TiNbO4 (Pmmm)

This crystal was modelled from TiVO4 (Pmmm; itself made from TiO2 by substitution) by replacing V by Nb.

Method
The geometry is from PBE (VASP, 520 eV cutoff) under symmetry constraints. Values from the machine-learned potential PET-OMat-S and r2SCAN (VASP) follow a separate relaxation.

Computing times, on virtual CPUs of a shared server
Method | k-points | One run
PBE (VASP) | 10×5×5 | 1.8 min on 8 CPUs
r2SCAN (VASP) | 10×5×5 | 3.8 min on 12 CPUs
PET-OMat-S | n/a | under 1 s on 1 CPU
One run is the wall time to compute the 12-atom cell from scratch, at fixed geometry with those k-points, plus any analysis of its bands, orbitals and charges, which differs between methods.

A machine-learned potential finds that this structure, once disturbed, distorts and gains at least 8 meV per atom. The density of states is a broadened average over interpolated bands, and can be 20% or more from the value at the Fermi level itself. The orbitals' densities at the program's own Fermi level add up to more than the PBE density of states. Two such values in three are over 10% too low, and some by half. PBE often misses the gap of magnetic compounds like this one. The spins were started parallel, and another order may lie lower.

Properties
Property | PBE | PET-OMat-S | r2SCAN
Formation energy (eV/atom) | −2.790 | n/a | n/a
Spin moment per atom (μB) | 0.04 | n/a | 0.09
Volume per atom (Å³) | 11.41 | 11.58 | 11.21
Bulk modulus (GPa) | n/a | 213 | n/a
Density of states within 0.4 eV of E_F (states/eV per atom) | 0.46 | n/a | 0.40

It has no band gap in PBE, and the states at the Fermi level are mainly Nb d and Ti d.

Experiment
A sample of this composition has been made, with a cell that fits P42/mnm (quoted by Hiroi, 2015).

Stability
At 0 K, PET-OMat-S finds it unstable, with imaginary vibration at the zone centre (down to 213i cm⁻¹).

Structure
The crystal is orthorhombic, Pmmm (No. 47), with a = 2.987 Å, b = 6.748 Å, c = 6.793 Å. Its sites are O 2o (1/2, 0.298, 0), 2r (0, 1/2, 0.294), 2p (1/2, 0.198, 1/2), 2q (0, 0, 0.194); Ti 1b (1/2, 0, 0), 1c (0, 0, 1/2); Nb 1e (0, 1/2, 0), 1h (1/2, 1/2, 1/2).